Crystal record: Pt3Co5Pd2 (P3m1)

Pt3Co5Pd2 was derived from Fe3Co5Pd2 (P3m1; itself made from Co by substitution) by replacing Fe by Pt.

How was it computed?
We optimised the atoms and lattice with plane-wave r2SCAN in VASP, keeping the symmetry. For comparison we relaxed it with PBEsol (VASP) and the machine-learned potential PET-OMat-S.

Computing times, on virtual CPUs of a shared Intel Xeon server
Method | k-points | One run
r2SCAN (VASP) | 13×13×2 | not given
r2SCAN (GPAW) | 13×13×2 | 36 min on 8 CPUs
PBEsol (VASP) | 13×13×2 | not given
mTASK (VASP) | 13×13×2 | not given
TPSS (VASP) | 13×13×2 | not given
PET-OMat-S | n/a | under 1 s on 1 CPU
PBEsol+DMFT (w2dynamics) | 16×16×2 | not given
One run is the wall time to compute the 10-atom cell from scratch, at fixed geometry with those k-points, plus any analysis of its bands, orbitals and charges, which differs between methods. DMFT's k-points and times are for primitive cells, which can have fewer atoms, and one run covers its bands and all the iterations of its loop.

r2SCAN tends to overstate a metal's moments. The density of states is a broadened average over interpolated bands, and can be 20% or more from the value at the Fermi level itself. The spins were started parallel, and another order may lie lower.

What does the calculation predict?
Property | Method and value
Spin moment per atom (μB) | r2SCAN gives 1.16, PBEsol gives 1.07
Volume per atom (Å³) | r2SCAN gives 13.37, PBEsol gives 12.93, PET-OMat-S gives 13.48
Bulk modulus (GPa) | PET-OMat-S gives 195
Density of states at E_F (states/eV per atom) | r2SCAN gives 0.83, PBEsol gives 1.01

It has no band gap in r2SCAN, and the states at the Fermi level are mainly Co d and Pt d. Dynamical mean-field theory (PBEsol+DMFT in w2dynamics; U = 7.3 eV and J = 0.88 eV on Co d; U = 5.1 eV and J = 0.7 eV on Pd d) describes the paramagnet at 600 K. Such results depend on U and J. The paramagnet is a metal whose carriers scatter off the localised d electrons of Co, so no mass enhancement is given. It has unscreened d moments of up to 1.8 μB.

What is known of its stability?
At 0 K, PET-OMat-S finds no imaginary vibration at the zone centre.

Where are the atoms?
The crystal is trigonal (P3m1). Its primitive cell in JSON:
{"lattice_angstrom": [[2.6877, 0.0, 0.0], [-1.3439, 2.3277, 0.0], [0.0, 0.0, 21.3775]], "species": ["Pt", "Pt", "Pt", "Co", "Co", "Co", "Co", "Co", "Pd", "Pd"], "fractional": [[0.6667, 0.3333, 0.3401], [0.6667, 0.3333, 0.5399], [0.6667, 0.3333, 0.9652], [0.3333, 0.6667, 0.0646], [0.6667, 0.3333, 0.1522], [0.3333, 0.6667, 0.2393], [0.3333, 0.6667, 0.4411], [0.6667, 0.3333, 0.7526], [0.3333, 0.6667, 0.6541], [0.3333, 0.6667, 0.8509]]}